Relaxed structures: FeCoPtNi

One point defect at a time was put into FeCoPtNi: Pt-on-Fe antisite; Co vacancy; Ni-on-Pt antisite. The perfect cell has 32 atoms. Its lattice was held, and the atoms relaxed.

A neutral Pt-on-Fe antisite in FeCoPtNi (P4/mmm), 32-atom cell, spin-polarized, relaxed in PBE:
{"group": "I4mm", "cell": {"a": 7.536, "c": 14.041}, "sites": [["Co", "8d", 0, 0.2509, 0.7501], ["Co", "8d", 0, 0.2596, 0.2482], ["Fe", "2a", 0, 0, 0.137], ["Fe", "2a", 0, 0, 0.6391], ["Fe", "2a", 0, 0, 0.8623], ["Fe", "4b", 0, 0.5, 0.1349], ["Fe", "4b", 0, 0.5, 0.3647], ["Ni", "8c", 0.2496, 0.2496, 0.1325], ["Ni", "8c", 0.2498, 0.2498, 0.867], ["Pt", "2a", 0, 0, 0.3598], ["Pt", "8d", 0, 0.2489, 0.9996], ["Pt", "8d", 0, 0.2514, 0.5033]]}

A neutral Co vacancy in FeCoPtNi (P4/mmm), 32-atom cell, spin-polarized, relaxed in PBE:
{"group": "Immm", "cell": {"a": 7.536, "b": 7.536, "c": 14.041}, "sites": [["Co", "2a", 0, 0, 0], ["Co", "2c", 0, 0, 0.5], ["Co", "2d", 0, 0.5, 0], ["Co", "8n", 0.2446, 0.2536, 0], ["Fe", "8l", 0, 0.2511, 0.1143], ["Fe", "8l", 0, 0.2549, 0.3904], ["Ni", "8m", 0.2462, 0.5, 0.3858], ["Ni", "8m", 0.2487, 0, 0.3817], ["Pt", "4i", 0, 0, 0.25], ["Pt", "4j", 0, 0.5, 0.2533], ["Pt", "8k", 0.25, 0.25, 0.25]]}

A neutral Ni-on-Pt antisite in FeCoPtNi (P4/mmm), 32-atom cell, spin-polarized, relaxed in PBE:
{"group": "Immm", "cell": {"a": 7.536, "b": 7.536, "c": 14.041}, "sites": [["Co", "4i", 0, 0, 0.2501], ["Co", "4j", 0, 0.5, 0.2506], ["Co", "8k", 0.25, 0.25, 0.25], ["Fe", "8l", 0, 0.2496, 0.3635], ["Fe", "8l", 0, 0.2536, 0.1357], ["Ni", "2d", 0, 0.5, 0], ["Ni", "8m", 0.2461, 0.5, 0.1315], ["Ni", "8m", 0.2495, 0, 0.1319], ["Pt", "2a", 0, 0, 0], ["Pt", "2b", 0, 0.5, 0.5], ["Pt", "2c", 0, 0, 0.5], ["Pt", "8n", 0.2442, 0.2551, 0]]}
